Sc2HfN3 (P-3m1)

The starting structure is a calculated one from the Open Quantum Materials Database.

We optimised the atoms and lattice with plane-wave r2SCAN in our DFT code, keeping the symmetry. For comparison we relaxed it with PBEsol (our DFT code).

Computing times, on virtual CPUs of a shared AMD EPYC server
Method | k-points | One run
r2SCAN (our DFT code) | 14×14×5 | 36 s on 1 CPU
PBEsol (our DFT code) | 14×14×5 | 20 s on 1 CPU
r2SCAN+SOC (our DFT code) | 14×14×5 | 98 s on 2 CPUs
rMS-RPBEl (VASP) | 14×14×5 | not given
HSE06 (our DFT code) | 11×11×4 | 2.1 min on 4 CPUs
HISS (our DFT code) | 11×11×4 | 2.4 min on 4 CPUs
RPA@r2SCAN (VASP) | n/a | not given
One run is the wall time to compute the 6-atom cell from scratch, at fixed geometry with those k-points, plus any analysis of its bands, orbitals and charges, which differs between methods. The RPA's time for a cell covers about twenty starts of its program, on the primitive cell and several k-meshes, which count as one run.

The plasma energy is the unscreened one, from the bands' slopes on the Fermi surface, which was sampled on a fine grid of its own, and not on the k-mesh. It is not the plasmon's energy, which is shifted by transitions between bands. Among metals that have been measured, Drude fits to optical data mostly come within 10% of such values for simple and noble metals. They are up to about 40% lower for transition metals and their compounds, and lower still for strongly correlated ones. The mean over directions is a root mean square. Spin-orbit coupling can matter with Hf: in tests on metals with 5d elements, it lowered the plasma energy by 5% typically and 17% at most. The resistivity is only the part that phonons cause in a perfect, ordered crystal, by the Boltzmann equation with harmonic phonons and no thermal expansion. In tests, half of 74 compounds measured 1.1 to 2 times r2SCAN's value, or 1.2 to 2.1 times PBEsol's, in part from their defects. A quarter measured more, carbides often several times as much, and a few about a third less than was computed. Spin-orbit coupling is left out, and can matter with Hf: in tests with Ta, W, Re, Ir and Pt, leaving it out put the resistivity 4 to 36% low. The mean over directions is the inverse of the mean conductivity, and is near a polycrystal's value.

The crystal is trigonal (P-3m1). Its primitive cell in extended XYZ format, in Å:
6
Lattice="3.185 0 0 -1.5925 2.7583 0 0 0 7.8084" pbc="T T T"
N 0 0 3.904
N 0 1.839 6.537
N 1.592 0.919 1.272
Sc 0 1.839 2.633
Sc 1.592 0.919 5.175
Hf 0 0 0

Formation energy (eV/atom): r2SCAN gives −2.163, PBEsol gives −2.079
Volume per atom (Å³): r2SCAN gives 11.43, PBEsol gives 11.21
Resistivity from phonons at 300 K (mean over directions), in μΩ cm: r2SCAN gives 13.3, PBEsol gives 12.3
Drude plasma energy (mean over directions), in eV: r2SCAN gives 5.34, PBEsol gives 5.38

It has no band gap in r2SCAN, and the states at the Fermi level are mainly Sc d and Hf d. It has none in HSE06 or HISS either.

At 0 K, r2SCAN finds no imaginary vibration in a supercell of 108 atoms. The RPA's numerical error is about 5 meV per atom in a crystal with a clear gap and 15 in one without, or at times three times that, so it doesn't resolve smaller differences. In RPA@r2SCAN (VASP), at the r2SCAN geometry, this crystal's formation energy from the elements is −2.036 eV/atom.